Crystal record: CrFe5Ni6 (C2/m)

The starting structure is a calculated one from the Alexandria database (agm006135775).

Structure relaxed by PBEsol in a DFT program. Also run on that structure: the hybrid HISS. Relaxed separately: the machine-learned potential PET-OMat-S.

Computing times, on virtual CPUs of a shared AMD EPYC server
Method | k-points | One run
PBEsol | 7×7×7 | 2.1 min on 4 CPUs
HISS | 7×7×7 | 3.7 min on 16 CPUs
PET-OMat-S | n/a | under 1 s on 1 CPU
PBEsol+DMFT (w2dynamics) | 8×8×8 | not given
One run is the wall time to compute the 12-atom cell from scratch, at fixed geometry with those k-points, plus any analysis of its bands, orbitals and charges, which differs between methods. DMFT's k-points and times are for primitive cells, which can have fewer atoms, and one run covers its bands and all the iterations of its loop.

HISS tends to make a metal's bands too wide and its moments too large, so a GGA is often nearer to measurement. HISS is a doubly range-separated hybrid on PBE, with exact exchange only at middle range. The density of states is a broadened average over interpolated bands, and can be 20% or more from the value at the Fermi level itself. The spins were started parallel, and another order may lie lower.

The crystal is monoclinic (C2/m). Its primitive cell in fractional coordinates:
a, b, c = 6.54, 6.54, 4.338 Å; α, β, γ = 91.6°, 91.6°, 44.04°
Cr 0 0 0
Fe 0.5 0.5 0
Fe 0.1653 0.1653 0.3292
Fe 0.8347 0.8347 0.6708
Fe 0.3328 0.3328 0.6672
Fe 0.6672 0.6672 0.3328
Ni 0.7498 0.2502 0.5
Ni 0.2502 0.7498 0.5
Ni 0.9168 0.4162 0.8314
Ni 0.0832 0.5838 0.1686
Ni 0.5838 0.0832 0.1686
Ni 0.4162 0.9168 0.8314

Formation energy (eV/atom): PET-OMat-S gives −0.038
Spin moment per atom (μB): HISS gives 1.80
Volume per atom (Å³): PET-OMat-S gives 11.20
Bulk modulus (GPa): PET-OMat-S gives 165
Density of states within 0.4 eV of E_F (states/eV per atom): HISS gives 0.30

The hybrid HSE06 in a DFT program has no result, as its electronic state failed the program's own checks. Dynamical mean-field theory (PBEsol+DMFT in w2dynamics; U = 4.5 eV and J = 0.7 eV on Cr d; U = 6.6 eV and J = 0.82 eV on Fe d; U = 8.5 eV and J = 0.93 eV on Ni d) describes the paramagnet at 600 K. Such results depend on U and J. The paramagnet is a bad metal, in which d electrons of Fe scatter too strongly to form quasiparticles, so it has no mass enhancement. It has unscreened d moments of up to 2.0 μB.

At 0 K, PBEsol finds no imaginary vibration at the zone centre.